Crystal record: B8As7P (P3m1)

This crystal was built from BP (P63mc) by replacing 87.5% of the P by As in an ordered pattern.

Method
r2SCAN: meta-GGA DFT (VASP), gave the structure
HSE06: hybrid DFT (VASP), at the r2SCAN geometry

Computing times, on virtual CPUs of a shared Intel Xeon server
Method | k-points | One run
r2SCAN (VASP) | 5×5×5 | not given
r2SCAN+D3(BJ) (GPAW) | 5×5×5 | 3.1 min on 4 CPUs
HSE06 (VASP) | 3×3×3 | not given
One run is the wall time to compute the 16-atom cell from scratch, at fixed geometry with those k-points, plus any analysis of its bands, orbitals and charges, which differs between methods.

The formation energy's elemental references include orthorhombic P. For the thermal conductivity, force constants were fitted to randomly displaced supercells, with k-meshes of their own, for the phonons' Boltzmann equation with three-phonon, four-phonon and isotope scattering. The crystal is perfect, ordered and at its 0 K volume, and conduction and scattering by electrons are left out. With r2SCAN or PBEsol, half of about 90 measured crystals came within a fifth and nine in ten within a factor of 2, not counting the softest and most anharmonic, for which no value is given. Where no program gave Born charges under r2SCAN, PBEsol's were used, which in eleven tests changed a value by up to 4%. A random alloy can conduct several times less than an ordered one, and tens of times less if its masses differ widely. A learned potential lacks long-range dipole forces, and is typically 10 to 25% from DFT.

Structure
The crystal is trigonal (P3m1). Its primitive cell in POSCAR format:
B8As7P
1.0
0 0 -5.5415
3.3449 -5.7935 0
-3.3449 -5.7935 0
B As P
8 7 1
Direct
0.0027 0.828 0.8441
0.0027 0.828 0.328
0.0017 0.3333 0.8333
0.0027 0.3441 0.328
0.5017 0.1666 0.6666
0.5017 0.1666 0.1667
0.5017 0.6667 0.6666
0.4845 0.6667 0.1667
0.6249 0.832 0.836
0.6249 0.832 0.332
0.6274 0.3333 0.8333
0.6249 0.336 0.332
0.1268 0.167 0.667
0.1268 0.167 0.1661
0.1268 0.6661 0.667
0.1242 0.6667 0.1667

Properties
Property | Method and value
Band gap (eV) | r2SCAN gives 1.24, HSE06 gives 1.72
Formation energy (eV/atom) | r2SCAN gives −0.139
Volume per atom (Å³) | r2SCAN gives 13.42
Mean lattice thermal conductivity at 300 K (W/(m K)) | r2SCAN gives 321

In r2SCAN the gap is direct in this ordered cell; the valence edge is mainly B p and As p; the conduction edge is mainly B s, As s and As d.

Stability
At 0 K, r2SCAN finds no imaginary vibration at the zone centre. Its r2SCAN energy of mixing from BP and BAs in the P63mc structure is +5 meV/atom.